Relaxed structures: CsSiS3

A uniaxial stress strained CsSiS3 along [100]. Positive strain is tensile. The atoms and the rest of the lattice relaxed, so that the only stress is the imposed one.

CsSiS3 (P-1), relaxed in r2SCAN (our DFT code):
{"group": "P-1", "cell": {"a": 6.213, "b": 7.027, "c": 7.79, "alpha": 102.46, "beta": 105.34, "gamma": 112.29}, "sites": [["Cs", "2i", 0.216, 0.3467, 0.1691], ["S", "2i", 0.1845, 0.6345, 0.5836], ["S", "2i", 0.1936, 0.1932, 0.6834], ["S", "2i", 0.3554, 0.937, 0.2807], ["Si", "2i", 0.2185, 0.9268, 0.5061]]}

CsSiS3 (P-1), relaxed in optB88-vdW (CP2K):
{"group": "P-1", "cell": {"a": 6.273, "b": 7.059, "c": 7.604, "alpha": 101.34, "beta": 105.37, "gamma": 112.84}, "sites": [["Cs", "2i", 0.2169, 0.3486, 0.1688], ["S", "2i", 0.1872, 0.6357, 0.5898], ["S", "2i", 0.1966, 0.1941, 0.6845], ["S", "2i", 0.3528, 0.9345, 0.2722], ["Si", "2i", 0.2169, 0.9261, 0.5051]]}

CsSiS3 (P-1), -1.5% uniaxial strain along [100], relaxed in r2SCAN (our DFT code):
{"group": "P-1", "cell": {"a": 6.12, "b": 7.04, "c": 7.833, "alpha": 103.39, "beta": 104.72, "gamma": 111.73}, "sites": [["Cs", "2i", 0.216, 0.345, 0.1665], ["S", "2i", 0.1853, 0.6345, 0.5821], ["S", "2i", 0.1935, 0.196, 0.6817], ["S", "2i", 0.3571, 0.938, 0.2816], ["Si", "2i", 0.219, 0.9261, 0.5068]]}

CsSiS3 (P-1), -1.5% uniaxial strain along [100], relaxed in PBEsol (our DFT code):
{"group": "P-1", "cell": {"a": 6.075, "b": 6.992, "c": 7.693, "alpha": 103.35, "beta": 104.83, "gamma": 112.02}, "sites": [["Cs", "2i", 0.216, 0.3451, 0.1702], ["S", "2i", 0.1885, 0.635, 0.5846], ["S", "2i", 0.1975, 0.2018, 0.6842], ["S", "2i", 0.3559, 0.9374, 0.2763], ["Si", "2i", 0.2195, 0.9266, 0.5074]]}

CsSiS3 (P-1), -1.5% uniaxial strain along [100], relaxed in optB88-vdW (CP2K):
{"group": "P-1", "cell": {"a": 6.179, "b": 7.073, "c": 7.656, "alpha": 102.47, "beta": 104.64, "gamma": 112.27}, "sites": [["Cs", "2i", 0.2169, 0.3458, 0.1661], ["S", "2i", 0.1881, 0.636, 0.588], ["S", "2i", 0.1961, 0.1974, 0.6825], ["S", "2i", 0.355, 0.9345, 0.2735], ["Si", "2i", 0.2176, 0.9255, 0.5061]]}

CsSiS3 (P-1), -0.75% uniaxial strain along [100], relaxed in r2SCAN (our DFT code):
{"group": "P-1", "cell": {"a": 6.167, "b": 7.033, "c": 7.812, "alpha": 102.89, "beta": 105.06, "gamma": 112.01}, "sites": [["Cs", "2i", 0.2159, 0.346, 0.1678], ["S", "2i", 0.1849, 0.6345, 0.5828], ["S", "2i", 0.1936, 0.1945, 0.6826], ["S", "2i", 0.3562, 0.9376, 0.2812], ["Si", "2i", 0.2188, 0.9265, 0.5064]]}

CsSiS3 (P-1), -0.75% uniaxial strain along [100], relaxed in PBEsol (our DFT code):
{"group": "P-1", "cell": {"a": 6.122, "b": 6.984, "c": 7.675, "alpha": 102.92, "beta": 105.13, "gamma": 112.28}, "sites": [["Cs", "2i", 0.2161, 0.3459, 0.1715], ["S", "2i", 0.1881, 0.635, 0.5853], ["S", "2i", 0.1973, 0.2005, 0.6851], ["S", "2i", 0.3553, 0.9368, 0.276], ["Si", "2i", 0.2194, 0.9271, 0.5072]]}

CsSiS3 (P-1), -0.75% uniaxial strain along [100], relaxed in optB88-vdW (CP2K):
{"group": "P-1", "cell": {"a": 6.226, "b": 7.066, "c": 7.628, "alpha": 101.84, "beta": 105.04, "gamma": 112.56}, "sites": [["Cs", "2i", 0.2168, 0.3474, 0.1674], ["S", "2i", 0.1877, 0.6358, 0.5889], ["S", "2i", 0.1963, 0.1955, 0.6836], ["S", "2i", 0.3539, 0.9347, 0.2729], ["Si", "2i", 0.2173, 0.9259, 0.5056]]}

CsSiS3 (P-1), +0.75% uniaxial strain along [100], relaxed in r2SCAN (our DFT code):
{"group": "P-1", "cell": {"a": 6.26, "b": 7.021, "c": 7.771, "alpha": 102.05, "beta": 105.59, "gamma": 112.56}, "sites": [["Cs", "2i", 0.2161, 0.3475, 0.1702], ["S", "2i", 0.184, 0.6345, 0.5843], ["S", "2i", 0.1937, 0.1919, 0.6841], ["S", "2i", 0.3546, 0.9367, 0.2802], ["Si", "2i", 0.2181, 0.9271, 0.5056]]}

CsSiS3 (P-1), +0.75% uniaxial strain along [100], relaxed in PBEsol (our DFT code):
{"group": "P-1", "cell": {"a": 6.214, "b": 6.968, "c": 7.641, "alpha": 102.17, "beta": 105.66, "gamma": 112.8}, "sites": [["Cs", "2i", 0.2163, 0.3473, 0.174], ["S", "2i", 0.1873, 0.6351, 0.5866], ["S", "2i", 0.1971, 0.1982, 0.6867], ["S", "2i", 0.3541, 0.9359, 0.2753], ["Si", "2i", 0.2191, 0.9279, 0.5066]]}

CsSiS3 (P-1), +0.75% uniaxial strain along [100], relaxed in optB88-vdW (CP2K):
{"group": "P-1", "cell": {"a": 6.32, "b": 7.053, "c": 7.58, "alpha": 100.89, "beta": 105.65, "gamma": 113.09}, "sites": [["Cs", "2i", 0.2171, 0.3498, 0.1698], ["S", "2i", 0.1867, 0.6357, 0.5906], ["S", "2i", 0.1969, 0.1928, 0.6854], ["S", "2i", 0.3518, 0.9344, 0.2716], ["Si", "2i", 0.2163, 0.9262, 0.5045]]}

CsSiS3 (P-1), +1.5% uniaxial strain along [100], relaxed in r2SCAN (our DFT code):
{"group": "P-1", "cell": {"a": 6.306, "b": 7.015, "c": 7.751, "alpha": 101.67, "beta": 105.82, "gamma": 112.82}, "sites": [["Cs", "2i", 0.2163, 0.3483, 0.1712], ["S", "2i", 0.1835, 0.6346, 0.585], ["S", "2i", 0.1939, 0.1908, 0.6847], ["S", "2i", 0.3537, 0.9363, 0.2797], ["Si", "2i", 0.2176, 0.9272, 0.5051]]}

CsSiS3 (P-1), +1.5% uniaxial strain along [100], relaxed in PBEsol (our DFT code):
{"group": "P-1", "cell": {"a": 6.26, "b": 6.961, "c": 7.626, "alpha": 101.81, "beta": 105.9, "gamma": 113.05}, "sites": [["Cs", "2i", 0.2164, 0.348, 0.1751], ["S", "2i", 0.1869, 0.6351, 0.5872], ["S", "2i", 0.197, 0.1971, 0.6873], ["S", "2i", 0.3535, 0.9356, 0.275], ["Si", "2i", 0.2189, 0.9283, 0.5063]]}

CsSiS3 (P-1), +1.5% uniaxial strain along [100], relaxed in optB88-vdW (CP2K):
{"group": "P-1", "cell": {"a": 6.367, "b": 7.047, "c": 7.558, "alpha": 100.47, "beta": 105.92, "gamma": 113.34}, "sites": [["Cs", "2i", 0.2172, 0.3509, 0.1709], ["S", "2i", 0.1863, 0.6357, 0.5914], ["S", "2i", 0.1973, 0.1916, 0.6862], ["S", "2i", 0.3506, 0.9344, 0.2709], ["Si", "2i", 0.2155, 0.9262, 0.5037]]}

CsSiS3 (P-1), +1.5% uniaxial strain along [100], other dimensions held, relaxed in r2SCAN (our DFT code):
{"group": "P-1", "cell": {"a": 6.306, "b": 7.042, "c": 7.801, "alpha": 102.21, "beta": 105.57, "gamma": 112.6}, "sites": [["Cs", "2i", 0.2176, 0.3478, 0.1714], ["S", "2i", 0.1832, 0.6351, 0.5837], ["S", "2i", 0.193, 0.1912, 0.684], ["S", "2i", 0.3547, 0.9366, 0.2812], ["Si", "2i", 0.2175, 0.9271, 0.5051]]}

CsSiS3 (P-1), +1.5% uniaxial strain along [100], other dimensions held, relaxed in PBEsol (our DFT code):
{"group": "P-1", "cell": {"a": 6.26, "b": 6.994, "c": 7.663, "alpha": 102.26, "beta": 105.7, "gamma": 112.87}, "sites": [["Cs", "2i", 0.2178, 0.3478, 0.1752], ["S", "2i", 0.1866, 0.6357, 0.5861], ["S", "2i", 0.1963, 0.1973, 0.6867], ["S", "2i", 0.3544, 0.9361, 0.2762], ["Si", "2i", 0.2188, 0.928, 0.5062]]}

CsSiS3 (P-1), +1.5% uniaxial strain along [100], other dimensions held, relaxed in optB88-vdW (CP2K):
{"group": "P-1", "cell": {"a": 6.367, "b": 7.075, "c": 7.627, "alpha": 101.45, "beta": 105.47, "gamma": 113.09}, "sites": [["Cs", "2i", 0.2183, 0.3484, 0.1709], ["S", "2i", 0.186, 0.6371, 0.5898], ["S", "2i", 0.1965, 0.1935, 0.6852], ["S", "2i", 0.3514, 0.9329, 0.2725], ["Si", "2i", 0.215, 0.9259, 0.5034]]}
